Trigonal Ba5Ta2Nb2O15 from first principles

Ba5Ta2Nb2O15 was derived from Ba5Ta4O15 (P-3m1) by replacing 50% of the Ta by Nb in an ordered pattern.

How was it computed?
The geometry is from r2SCAN (VASP, 520 eV cutoff) under symmetry constraints. Single-point runs followed with the hybrid HSE06 (VASP).

Computing times, on virtual CPUs of a shared AMD EPYC server
Method | k-points | One run
r2SCAN (VASP) | 5×5×2 | not given
r2SCAN (GPAW) | 5×5×2 | 79 min on 8 CPUs
TASK (VASP) | 5×5×2 | not given
r2SCAN+rVV10 (VASP) | 5×5×2 | not given
HSE06 (VASP) | 3×3×1 | not given
DD-PBE0 (VASP) | 3×3×1 | not given
One run is the wall time to compute the 24-atom cell from scratch, at fixed geometry with those k-points, plus any analysis of its bands, orbitals and charges, which differs between methods. One run of DD-PBE0 (VASP) leaves out the run for its permittivity.

Where are the atoms?
Trigonal, P3m1 (No. 156), with a = 5.808 Å, c = 11.836 Å
O 3d (0.5002, 0.0003, 0.9994), 3d (0.1634, 0.3269, 0.3867), 3d (0.3274, 0.1637, 0.6133), 3d (0.1690, 0.3380, 0.8084), 3d (0.3386, 0.1693, 0.1911)
Ba 1a (0, 0, 0.0010), 1b (1/3, 2/3, 0.2100), 1c (2/3, 1/3, 0.7895), 1b (1/3, 2/3, 0.5696), 1c (2/3, 1/3, 0.4315)
Nb 1a (0, 0, 0.3163), 1b (1/3, 2/3, 0.8955)
Ta 1a (0, 0, 0.6858), 1c (2/3, 1/3, 0.1042)

What does the calculation predict?
Method | Band gap (eV) | Formation energy (eV/atom) | Volume per atom (Å³) | Harmonic-mean electron mass (m_e)
r2SCAN | 3.30 | −3.307 | 14.41 | 1.033
HSE06 | 4.24 | n/a | n/a | n/a

In r2SCAN the gap is nearly direct; the valence edge is mainly O p; the conduction edge is mainly Nb d and Ta d.

What has been measured?
The measured lattice constant a is 5.7947 Å at 298 K (Hojamberdiev et al., 2016; the middle of 3 reports; on samples of about this composition whose sites are disordered), while r2SCAN gives 5.808 Å for the parent's cell size. The measured lattice constant c is 11.803 Å at 298 K (Hojamberdiev et al., 2016; the middle of 3 reports; on samples of about this composition whose sites are disordered), while r2SCAN gives 11.836 Å for the parent's cell size.

What is known of its stability?
At 0 K, the machine-learned potential MACE-MPA-0 finds no imaginary vibration at the zone centre.